Relaxed structures: NiSi2

Hydrostatic pressure was applied to NiSi2. The atoms and the lattice relaxed at each pressure.

NiSi2 (Fm-3m), relaxed in PBEsol (CP2K):
{"group": "Fm-3m", "cell": {"a": 5.406}, "sites": [["Ni", "4a", 0, 0, 0], ["Si", "8c", 0.25, 0.25, 0.25]]}

NiSi2 (Fm-3m), at 1.5 GPa, relaxed in PBE (VASP):
{"group": "Fm-3m", "cell": {"a": 5.426}, "sites": [["Ni", "4a", 0, 0, 0], ["Si", "8c", 0.25, 0.25, 0.25]]}

NiSi2 (Fm-3m), at 1.5 GPa, relaxed in RPBE (GPAW):
{"group": "Fm-3m", "cell": {"a": 5.465}, "sites": [["Ni", "4a", 0, 0, 0], ["Si", "8c", 0.25, 0.25, 0.25]]}

NiSi2 (Fm-3m), at 1.5 GPa, relaxed in r2SCAN (GPAW):
{"group": "Fm-3m", "cell": {"a": 5.381}, "sites": [["Ni", "4a", 0, 0, 0], ["Si", "8c", 0.25, 0.25, 0.25]]}

NiSi2 (Fm-3m), at 1.5 GPa, relaxed in PBEsol (CP2K):
{"group": "Fm-3m", "cell": {"a": 5.389}, "sites": [["Ni", "4a", 0, 0, 0], ["Si", "8c", 0.25, 0.25, 0.25]]}

NiSi2 (Fm-3m), at 3 GPa, relaxed in PBE (VASP):
{"group": "Fm-3m", "cell": {"a": 5.408}, "sites": [["Ni", "4a", 0, 0, 0], ["Si", "8c", 0.25, 0.25, 0.25]]}

NiSi2 (Fm-3m), at 3 GPa, relaxed in RPBE (GPAW):
{"group": "Fm-3m", "cell": {"a": 5.447}, "sites": [["Ni", "4a", 0, 0, 0], ["Si", "8c", 0.25, 0.25, 0.25]]}

NiSi2 (Fm-3m), at 3 GPa, relaxed in r2SCAN (GPAW):
{"group": "Fm-3m", "cell": {"a": 5.365}, "sites": [["Ni", "4a", 0, 0, 0], ["Si", "8c", 0.25, 0.25, 0.25]]}

NiSi2 (Fm-3m), at 3 GPa, relaxed in PBEsol (CP2K):
{"group": "Fm-3m", "cell": {"a": 5.373}, "sites": [["Ni", "4a", 0, 0, 0], ["Si", "8c", 0.25, 0.25, 0.25]]}

NiSi2 (Fm-3m), at 4.5 GPa, relaxed in PBE (VASP):
{"group": "Fm-3m", "cell": {"a": 5.391}, "sites": [["Ni", "4a", 0, 0, 0], ["Si", "8c", 0.25, 0.25, 0.25]]}

NiSi2 (Fm-3m), at 4.5 GPa, relaxed in RPBE (GPAW):
{"group": "Fm-3m", "cell": {"a": 5.429}, "sites": [["Ni", "4a", 0, 0, 0], ["Si", "8c", 0.25, 0.25, 0.25]]}

NiSi2 (Fm-3m), at 4.5 GPa, relaxed in r2SCAN (GPAW):
{"group": "Fm-3m", "cell": {"a": 5.35}, "sites": [["Ni", "4a", 0, 0, 0], ["Si", "8c", 0.25, 0.25, 0.25]]}

NiSi2 (Fm-3m), at 4.5 GPa, relaxed in PBEsol (CP2K):
{"group": "Fm-3m", "cell": {"a": 5.357}, "sites": [["Ni", "4a", 0, 0, 0], ["Si", "8c", 0.25, 0.25, 0.25]]}
